Relaxed structures: BaPdSe2O6

In BaPdSe2O6, every Se atom was replaced by S or Te. Each began in the structure of BaPdSe2O6, and the atoms and the lattice relaxed within its symmetry.

BaPdSe2O6 (C2/c), relaxed in r2SCAN (our DFT code):
{"group": "C2/c", "cell": {"a": 8.332, "b": 5.21, "c": 15.936, "beta": 91.29}, "sites": [["Ba", "4e", 0, 0.0335, 0.25], ["O", "8f", 0.0321, 0.2949, 0.4191], ["O", "8f", 0.0428, 0.2168, 0.6023], ["O", "8f", 0.1873, 0.441, 0.1924], ["Pd", "4a", 0, 0, 0], ["Se", "8f", 0.1372, 0.4901, 0.0913]]}

BaPdSe2O6 (C2/c), relaxed in AM05 (SIESTA):
{"group": "C2/c", "cell": {"a": 8.463, "b": 5.237, "c": 15.425, "beta": 91.38}, "sites": [["Ba", "4e", 0, 0.0661, 0.25], ["O", "8f", 0.0357, 0.3054, 0.4233], ["O", "8f", 0.0636, 0.2009, 0.6043], ["O", "8f", 0.2051, 0.4247, 0.1895], ["Pd", "4a", 0, 0, 0], ["Se", "8f", 0.148, 0.4905, 0.0839]]}

BaPdS2O6 (C2/c), relaxed in PBEsol (our DFT code) (doubtful: two programs disagree under PBEsol):
{"group": "C2/c", "cell": {"a": 8.278, "b": 5.004, "c": 15.543, "beta": 91.47}, "sites": [["Ba", "4e", 0, 0.0351, 0.25], ["O", "8f", 0.0184, 0.303, 0.4152], ["O", "8f", 0.0551, 0.2271, 0.6026], ["O", "8f", 0.1909, 0.4439, 0.1876], ["Pd", "4a", 0, 0, 0], ["S", "8f", 0.1352, 0.4891, 0.0943]]}

BaPdS2O6 (C2/c), relaxed in AM05 (SIESTA):
{"group": "C2/c", "cell": {"a": 8.129, "b": 5.041, "c": 15.78, "beta": 93.18}, "sites": [["Ba", "4e", 0, 0.0184, 0.25], ["O", "8f", 0.0312, 0.2922, 0.4148], ["O", "8f", 0.0348, 0.2324, 0.6019], ["O", "8f", 0.1762, 0.4515, 0.1933], ["Pd", "4a", 0, 0, 0], ["S", "8f", 0.1241, 0.4868, 0.0978]]}

BaPdTe2O6 (C2/c), relaxed in PBEsol (our DFT code) (doubtful: two programs disagree under PBEsol):
{"group": "C2/c", "cell": {"a": 8.399, "b": 5.335, "c": 15.925, "beta": 90.93}, "sites": [["Ba", "4e", 0, 0.0466, 0.25], ["O", "8f", 0.0458, 0.3026, 0.4279], ["O", "8f", 0.0556, 0.1939, 0.6036], ["O", "8f", 0.1976, 0.4176, 0.1939], ["Pd", "4a", 0, 0, 0], ["Te", "8f", 0.1531, 0.489, 0.0822]]}

BaPdS2O6 (C2/c), held on the lattice of BaPdSe2O6, relaxed in r2SCAN (our DFT code):
{"group": "C2/c", "cell": {"a": 8.332, "b": 5.213, "c": 15.933, "beta": 91.33}, "sites": [["Ba", "4e", 0, 0.0183, 0.25], ["O", "8f", 0.009, 0.279, 0.4097], ["O", "8f", 0.0167, 0.2517, 0.5981], ["O", "8f", 0.174, 0.4792, 0.1895], ["Pd", "4a", 0, 0, 0], ["S", "8f", 0.1209, 0.4972, 0.0975]]}

BaPdS2O6 (C2/c), held on the lattice of BaPdSe2O6, relaxed in PBEsol (our DFT code):
{"group": "C2/c", "cell": {"a": 8.407, "b": 5.192, "c": 15.504, "beta": 91.03}, "sites": [["Ba", "4e", 0, 0.0407, 0.25], ["O", "8f", 0.0107, 0.2923, 0.4132], ["O", "8f", 0.0358, 0.2395, 0.6013], ["O", "8f", 0.1854, 0.4627, 0.1881], ["Pd", "4a", 0, 0, 0], ["S", "8f", 0.1291, 0.4968, 0.0946]]}
